Orthorhombic HfZrBi2S2 from first principles

This crystal was modelled from HfZrAs2S2 (Imm2) by replacing As by Bi.

How was it computed?
r2SCAN: meta-GGA DFT (our DFT code), gave the structure
PBEsol: plane-wave DFT (our DFT code), relaxed for itself
PET-MAD-S 1.6: machine-learned potential, relaxed for itself

Computing times, on virtual CPUs of a shared Intel Xeon server
Method | k-points | One run
r2SCAN (our DFT code) | 10×10×10 | 5.2 min on 2 CPUs
PBEsol (our DFT code) | 10×10×10 | 2.8 min on 2 CPUs
v2-sregTM (VASP) | 10×10×10 | not given
r2SCAN+SOC (our DFT code) | 10×10×10 | 8.8 min on 4 CPUs
HSE06 (our DFT code) | 8×8×8 | 4.2 min on 8 CPUs
PET-MAD-S 1.6 | n/a | under 1 s on 1 CPU
One run is the wall time to compute the 6-atom cell from scratch, at fixed geometry with those k-points, plus any analysis of its bands, orbitals and charges, which differs between methods.

A machine-learned potential finds that this structure, once disturbed, distorts and gains at least 137 meV per atom. The formation energy's elemental references include the S8 molecule. The density of states is a broadened average over interpolated bands, and can be 20% or more from the value at the Fermi level itself.

Where are the atoms?
data_HfZrBi2S2
_symmetry_space_group_name_H-M 'Imm2'
_symmetry_Int_Tables_number 44
_cell_length_a 3.751
_cell_length_b 5.828
_cell_length_c 12.994
_cell_angle_alpha 90
_cell_angle_beta 90
_cell_angle_gamma 90
loop_
_atom_site_label
_atom_site_fract_x
_atom_site_fract_y
_atom_site_fract_z
S1 0.5 0 0.1439
S2 0 0.5 0.0739
Bi1 0 0.246 0.361
Zr1 0 0 0.7096
Hf1 0 0 0.012

What is known of its stability?
At 0 K, r2SCAN finds it unstable, with imaginary vibration at the zone centre (down to 101i cm⁻¹).

What does the calculation predict?
Property | Method and value
Formation energy (eV/atom) | r2SCAN gives −0.900, PBEsol gives −0.812, PET-MAD-S 1.6 gives −0.913
Volume per atom (Å³) | r2SCAN gives 23.67, PBEsol gives 22.74, PET-MAD-S 1.6 gives 23.97
Density of states at E_F (states/eV per atom) | r2SCAN gives 0.25, PBEsol gives 0.26
Highest phonon at Γ (cm⁻¹) | r2SCAN gives 293, PBEsol gives 295, PET-MAD-S 1.6 gives 286

It has no band gap in r2SCAN, and the states at the Fermi level are mainly Bi p, Zr d and Hf d. It has none in HSE06 either.